SrFe2SiO6 (C2)

The starting structure is that of CaAl2SiO6 (C2), with Al replaced by Fe, and Ca replaced by Sr.

Method
VASP relaxed the atoms and the lattice in PBE+U, with PBE PAW potentials (O, Si, Fe_pv, Sr_sv), a 520 eV cutoff, Gaussian smearing of 0.05 eV, U = 5.3 eV on Fe d and 4×4×4 k-points along the computed cell's own vectors. r2SCAN was run once at that geometry, with no U, from the same starting spins. The spins are collinear and spin–orbit coupling is left out, so no moment has an orbital part. An atom's moment is the part within a sphere round it, so the atoms' moments needn't add up to the cell's. In a test, such moments on V to Ni lay typically 0.2 to 0.4 μB from measured ordered moments. In a test, a search of spin orders like the one below ended with antiparallel spins for three in four known antiferromagnets, and with parallel ones for seven in eight ferromagnets.

Computing times, on virtual CPUs of a shared server
Method | k-points | Work | Runs | Total CPU time
PBE+U (VASP) | 4×4×4 | 1 cell of 20 atoms, relaxed | 6 | 2.5 h
r2SCAN (VASP) | 4×4×4 | 1 cell of 20 atoms, fixed geometry | 1 | 75 min
A total includes any relaxation, mostly from another method's geometry, and further runs for band edges, spin states, other properties or references, whose cells and meshes can differ.

The PBE+U formation energy is against the pure elements, each relaxed by the same method but with no U on Fe. It includes the fitted corrections of Wang et al. (2021) that the Materials Project uses: −0.687 eV for each O and −2.256 eV for each Fe. In a test on known compounds, such values lay typically 0.05 eV per atom from measured enthalpies, and over 0.18 in one case of ten. It doesn't show whether the crystal is stable against other compounds.

Structure
The crystal is monoclinic, C2 (No. 5), with a = 10.142 Å, b = 9.183 Å, c = 5.606 Å, β = 105.8°. These and the sites are of the conventional cell, and the computed one has 20 atoms.

Element | Site | Position | Spin moment in PBE+U (μB) | Spin moment in r2SCAN (μB)
O | 4c | 0.4092, 0.4170, 0.1414 | −0.02 | −0.02
O | 4c | 0.3716, 0.7312, 0.0659 | 0.06 | 0.07
O | 4c | 0.1449, 0.4918, 0.2937 | 0.09 | 0.12
O | 4c | 0.1198, 0.0831, 0.3840 | −0.10 | −0.12
O | 4c | 0.3545, 0.2572, 0.5358 | −0.07 | −0.09
O | 4c | 0.3499, 0.0268, 0.2356 | 0.10 | 0.12
Si | 4c | 0.2896, 0.0944, 0.4576 | 0.00 | 0.00
Fe | 4c | 0.2178, 0.4016, 0.0501 | 4.18 | 3.94
Fe | 2a | 0, 0.0910, 0 | −4.25 | −4.03
Fe | 2b | 0, 0.9044, 1/2 | −4.31 | −4.12
Sr | 2a | 0, 0.6852, 0 | 0.00 | 0.00
Sr | 2b | 0, 0.3130, 1/2 | 0.00 | 0.00

Results
Net spin moment of the 20-atom cell: PBE+U gives 0.00 μB, r2SCAN gives 0.00 μB
Formation energy: PBE+U gives −2.549 eV/atom
Volume: PBE+U gives 12.56 Å³ per atom

In PBE+U the state given has antiparallel spins that cancel, and a gap at the computed k-points. Its spins started with sizes of 5 μB on Fe. The crystal was first relaxed from a start with parallel spins, and two other patterns of signs were then tried at that geometry. The lower lay 126 meV per atom of Fe below the first state, so it was relaxed in its turn and is the one given. The first had parallel spins, with a net moment of 20.00 μB for this cell. An order that wasn't tried may lie lower. The relaxation kept the symmetry of the atoms and their starting spins. Any distortions of under 0.02 Å were then averaged out.